Relaxed structures: Sc2InAl5N8

One point defect at a time was put into Sc2InAl5N8: N vacancy (site 4 of 8); N vacancy (site 5 of 8); Al vacancy (site 2 of 5). The perfect cell has 32 atoms. Its lattice was held, and the atoms relaxed.

Sc2InAl5N8 (Pm), relaxed in r2SCAN:
{"group": "Pm", "cell": {"a": 5.087, "b": 3.251, "c": 11.476, "beta": 90.2}, "sites": [["Al", "1a", 0.0061, 0, 0.8259], ["Al", "1a", 0.4961, 0, 0.1564], ["Al", "1a", 0.5054, 0, 0.678], ["Al", "1b", 0.0033, 0.5, 0.6], ["Al", "1b", 0.5031, 0.5, 0.9092], ["In", "1a", 0.0086, 0, 0.3338], ["N", "1a", 0.1269, 0, 0.6703], ["N", "1a", 0.1279, 0, 0.1595], ["N", "1a", 0.5838, 0, 0.3177], ["N", "1a", 0.6276, 0, 0.8368], ["N", "1b", 0.1053, 0.5, 0.4431], ["N", "1b", 0.1293, 0.5, 0.8952], ["N", "1b", 0.5881, 0.5, 0.0736], ["N", "1b", 0.6279, 0.5, 0.6059], ["Sc", "1b", 0.0077, 0.5, 0.0691], ["Sc", "1b", 0.513, 0.5, 0.4255]]}

Sc2InAl5N8 (Pm), relaxed in PBEsol:
{"group": "Pm", "cell": {"a": 5.074, "b": 3.254, "c": 11.464, "beta": 90.2}, "sites": [["Al", "1a", 0.003, 0, 0.5998], ["Al", "1a", 0.5035, 0, 0.9092], ["Al", "1b", 0.0056, 0.5, 0.8264], ["Al", "1b", 0.498, 0.5, 0.1565], ["Al", "1b", 0.5049, 0.5, 0.6774], ["In", "1b", 0.0092, 0.5, 0.3341], ["N", "1a", 0.107, 0, 0.4426], ["N", "1a", 0.1279, 0, 0.896], ["N", "1a", 0.5899, 0, 0.0737], ["N", "1a", 0.6262, 0, 0.6049], ["N", "1b", 0.1255, 0.5, 0.6702], ["N", "1b", 0.1271, 0.5, 0.1595], ["N", "1b", 0.5839, 0.5, 0.3183], ["N", "1b", 0.6262, 0.5, 0.8367], ["Sc", "1a", 0.0084, 0, 0.0697], ["Sc", "1a", 0.5137, 0, 0.4251]]}

A neutral N vacancy (site 4 of 8) in Sc2InAl5N8 (Pm), 32-atom cell, spin-polarized, relaxed in r2SCAN:
31
Lattice="5.087 3.2513 -0.0091 -5.087 3.2513 0.0091 -0.02 -3.2513 11.4759" pbc="T T T"
Sc 0.038 0 0.799
N -2.102 3.251 0.835
Sc 0.033 3.251 0.808
N 2.987 3.251 0.821
Al -2.567 1.62 1.802
N 0.645 1.625 1.835
Al 2.52 1.631 1.792
N 0.645 4.878 1.835
N -2.124 1.602 3.636
N 2.963 1.649 3.627
In 0.035 1.582 3.843
In 0.035 4.92 3.843
Sc -2.37 3.251 4.9
Sc 2.532 3.251 4.932
N 0.628 0 5.111
N 0.391 3.251 5.102
Al 0.026 0 6.868
Al -0.026 3.251 6.909
N -1.873 0 6.951
N 0.636 -1.629 7.699
Al -2.516 1.587 7.75
N 0.636 1.629 7.699
Al 2.571 1.665 7.741
Al 0.013 -1.624 9.486
Al 0.013 1.624 9.486
N -1.916 1.632 9.581
N 3.171 1.619 9.572
N -4.45 0 10.278
N 0.629 0 10.274
Al -2.55 0 10.433
Al 2.532 0 10.421

A neutral N vacancy (site 4 of 8) in Sc2InAl5N8 (Pm), 32-atom cell, spin-polarized, relaxed in PBEsol:
31
Lattice="5.0741 3.2544 -0.009 -5.0741 3.2544 0.009 -0.0198 -3.2544 11.4645" pbc="T T T"
Sc 0.043 0 0.803
N -2.089 3.254 0.836
Sc 0.035 3.254 0.814
N 2.991 3.254 0.822
Al -2.551 1.621 1.8
N 0.638 1.626 1.835
Al 2.523 1.633 1.791
N 0.638 4.882 1.835
N -2.121 1.601 3.641
N 2.953 1.654 3.632
In 0.036 1.578 3.843
In 0.036 4.931 3.843
Sc -2.347 3.254 4.882
Sc 2.508 3.254 4.923
N 0.651 0 5.101
N 0.378 3.254 5.093
N -1.877 0 6.925
Al 0.024 0 6.855
Al -0.04 3.254 6.91
N 0.63 -1.629 7.688
Al -2.507 1.596 7.734
N 0.63 1.629 7.688
Al 2.567 1.659 7.725
Al 0.013 -1.625 9.481
Al 0.013 1.625 9.481
N -1.915 1.633 9.57
N 3.159 1.621 9.561
N -4.444 0 10.276
N 0.622 0 10.275
Al -2.54 0 10.421
Al 2.53 0 10.411

A neutral N vacancy (site 5 of 8) in Sc2InAl5N8 (Pm), 32-atom cell, relaxed in r2SCAN:
31
Lattice="5.087 3.2513 -0.0091 -5.087 3.2513 0.0091 -0.02 -3.2513 11.4759" pbc="T T T"
Sc 0.069 0 0.833
N -2.09 3.251 0.835
Sc 0.052 3.251 0.845
N 3.009 3.251 0.808
Al -2.542 1.613 1.789
Al 2.545 1.639 1.78
N 0.673 1.631 1.863
N 0.673 4.871 1.863
N -2.062 1.572 3.621
N 3.025 1.68 3.611
In 0.15 1.391 3.939
In 0.15 5.112 3.939
Sc -2.129 3.251 4.794
Sc 2.433 3.251 4.82
N 0.281 3.251 5.038
N -1.934 0 6.897
Al -0.055 3.251 6.889
Al -0.061 0 6.973
N -1.958 3.251 6.967
N 0.599 -1.624 7.678
N 0.599 1.624 7.678
Al -2.558 1.637 7.764
Al 2.529 1.615 7.755
Al -0.009 -1.627 9.503
Al -0.009 1.627 9.503
N -1.934 1.619 9.578
N 3.153 1.632 9.569
N -4.461 0 10.274
N 0.623 0 10.271
Al -2.553 0 10.44
Al 2.532 0 10.423

A neutral N vacancy (site 5 of 8) in Sc2InAl5N8 (Pm), 32-atom cell, relaxed in PBEsol:
31
Lattice="5.0741 3.2544 -0.009 -5.0741 3.2544 0.009 -0.0198 -3.2544 11.4645" pbc="T T T"
Sc 0.065 0 0.834
N -2.077 3.254 0.839
Sc 0.055 3.254 0.844
N 3.004 3.254 0.813
Al -2.532 1.616 1.791
Al 2.542 1.638 1.782
N 0.659 1.632 1.86
N 0.659 4.877 1.86
N -2.074 1.576 3.634
N 3 1.678 3.625
In 0.149 1.385 3.933
In 0.149 5.124 3.933
Sc -2.096 3.254 4.795
Sc 2.424 3.254 4.818
N 0.278 3.254 5.022
N -1.93 0 6.874
Al -0.045 0 6.937
Al -0.049 3.254 6.886
N -1.956 3.254 6.951
N 0.598 -1.626 7.667
N 0.598 1.626 7.667
Al 2.528 1.62 7.741
Al -2.547 1.635 7.75
Al -0.007 -1.626 9.495
Al -0.007 1.626 9.495
N -1.933 1.62 9.568
N 3.141 1.635 9.559
N -4.456 0 10.273
N 0.618 0 10.27
Al -2.544 0 10.432
Al 2.529 0 10.412

A neutral Al vacancy (site 2 of 5) in Sc2InAl5N8 (Pm), 32-atom cell, spin-polarized, relaxed in r2SCAN:
31
Lattice="5.087 3.2513 -0.0091 -5.087 3.2513 0.0091 -0.02 -3.2513 11.4759" pbc="T T T"
Sc 0.054 0.009 0.792
Sc 0.054 3.243 0.792
N -2.075 3.243 0.872
N 3.012 3.26 0.862
Al -2.553 1.626 1.816
Al 2.526 1.626 1.794
N 0.668 4.877 1.823
N 0.654 1.626 1.857
N -2.131 1.626 3.672
N 2.968 1.626 3.65
In 0.026 1.626 3.837
In 0.038 4.877 3.808
Sc 2.592 3.248 4.885
Sc -2.494 3.255 4.894
N 0.517 -0.006 5.077
N 0.517 3.257 5.077
Al -0.021 -0.026 6.868
Al -0.021 3.277 6.868
N -1.904 0.008 6.969
N -1.904 3.243 6.969
N 0.716 1.626 7.455
N 0.608 -1.626 7.653
Al -2.551 1.626 7.777
Al 2.581 1.626 7.792
Al -0.011 -1.626 9.428
N -2.13 1.626 9.63
N 3.159 1.626 9.595
N 0.71 -0.192 10.337
N -4.377 0.192 10.346
Al -2.527 -0.029 10.471
Al 2.56 0.029 10.462

A neutral Al vacancy (site 2 of 5) in Sc2InAl5N8 (Pm), 32-atom cell, spin-polarized, relaxed in PBEsol:
31
Lattice="5.0741 3.2544 -0.009 -5.0741 3.2544 0.009 -0.0198 -3.2544 11.4645" pbc="T T T"
Sc 0.057 0.006 0.793
Sc 0.057 3.248 0.793
N -2.062 3.247 0.874
N 3.012 3.262 0.865
Al -2.535 1.627 1.82
Al 2.527 1.627 1.794
N 0.663 4.882 1.822
N 0.645 1.627 1.851
N -2.126 1.627 3.68
N 2.955 1.627 3.655
In 0.029 1.627 3.836
In 0.035 4.882 3.804
Sc -2.488 3.258 4.89
Sc 2.586 3.251 4.881
N 0.521 -0.008 5.064
N 0.521 3.263 5.064
Al -0.02 -0.018 6.864
Al -0.02 3.272 6.864
N -1.908 0.008 6.952
N -1.908 3.246 6.952
N 0.708 1.627 7.442
N 0.602 -1.627 7.64
Al -2.543 1.627 7.769
Al 2.564 1.627 7.779
Al -0.005 -1.627 9.42
N -2.136 1.627 9.62
N 3.153 1.627 9.585
N 0.701 -0.181 10.334
N -4.373 0.181 10.343
Al 2.562 0.027 10.449
Al -2.512 -0.027 10.458
